VMnCrAlO6 (R3)

This crystal was derived from VCr2AlO6 (R3; itself made from CrVO3 by substitution) by replacing 50% of the Cr by Mn in an ordered pattern.

Structure relaxed by PBE in our DFT code. Also run on that structure: PBE+U (VASP; U = 3.25 eV on V d, U = 3.5 eV on Cr d, U = 3.9 eV on Mn d) and r2SCAN (our DFT code). Relaxed separately: the machine-learned potential PET-OMat-S.

Computing times, on virtual CPUs of a shared Intel Xeon (Granite Rapids) server
Method | k-points | One run
PBE (our DFT code) | 7×7×7 | 1.9 min on 2 CPUs
PBE+U (VASP) | 7×7×7 | not given
r2SCAN (our DFT code) | 7×7×7 | 3.5 min on 4 CPUs
HSEsol (our DFT code) | 4×4×4 | 9.7 min on 1 CPU
PET-OMat-S | n/a | under 1 s on 1 CPU
One run is the wall time to compute the 10-atom cell from scratch, at fixed geometry with those k-points, plus any analysis of its bands, orbitals and charges, which differs between methods.

The formation energy's elemental references include antiferromagnetic fcc Mn. Bulk VMnCrAlO6 was computed with parallel spins. At its relaxed geometry under PBE, the lower of two antiparallel starts ends about 25 meV per magnetic atom higher, and no other order was tried.

Property | Method and value
Band gap (eV) | PBE gives 0.00, PBE+U gives 0.49, r2SCAN gives 0.14
Formation energy (eV/atom) | PBE gives −2.161
Spin moment per atom (μB) | PBE gives 0.90, PBE+U gives 0.90, r2SCAN gives 0.90
Volume per atom (Å³) | PBE gives 9.86, PET-OMat-S gives 10.19
Bulk modulus (GPa) | PET-OMat-S gives 184

It has no band gap in PBE.

At 0 K, PBE finds no imaginary vibration at the zone centre.

The crystal is trigonal, R3 (No. 146, hexagonal axes), with a = 5.014 Å, c = 13.581 Å. Its sites are O 9b (0.3229, 0.0162, 0.2512), 9b (0.6424, 0.0272, 0.0844); Al 3a (0, 0, 0.8535); V 3a (0, 0, 0.3478); Mn 3a (0, 0, 0.1415); Cr 3a (0, 0, 0.6507). Mn has 6 O at 2.02 to 2.17 Å; Al has 6 O at 1.88 to 2.03 Å; V has 6 O at 1.94 to 2.05 Å.